Relaxed structures: Ba2MgB6O12

Hydrostatic pressure was applied to Ba2MgB6O12. The atoms and the lattice relaxed at each pressure.

Ba2MgB6O12 (R-3), at 1.5 GPa, relaxed in PBE (VASP):
{"group": "R-3", "cell": {"a": 7.115, "c": 16.799}, "sites": [["B", "18f", 0.0564, 0.2246, 0.5883], ["Ba", "6c", 0, 0, 0.2106], ["Mg", "3a", 0, 0, 0], ["O", "18f", 0.0046, 0.7673, 0.0792], ["O", "18f", 0.0536, 0.2159, 0.4116]]}

Ba2MgB6O12 (R-3), at 3 GPa, relaxed in PBE (VASP):
{"group": "R-3", "cell": {"a": 7.081, "c": 16.593}, "sites": [["B", "18f", 0.0558, 0.2252, 0.5882], ["Ba", "6c", 0, 0, 0.2114], ["Mg", "3a", 0, 0, 0], ["O", "18f", 0.0021, 0.766, 0.0793], ["O", "18f", 0.053, 0.2165, 0.4117]]}

Ba2MgB6O12 (R-3), at 4.5 GPa, relaxed in PBE (VASP):
{"group": "R-3", "cell": {"a": 7.061, "c": 16.301}, "sites": [["B", "18f", 0.0558, 0.2256, 0.5882], ["Ba", "6c", 0, 0, 0.2138], ["Mg", "3a", 0, 0, 0], ["O", "18f", 0.0012, 0.7656, 0.0797], ["O", "18f", 0.0529, 0.2167, 0.4112]]}
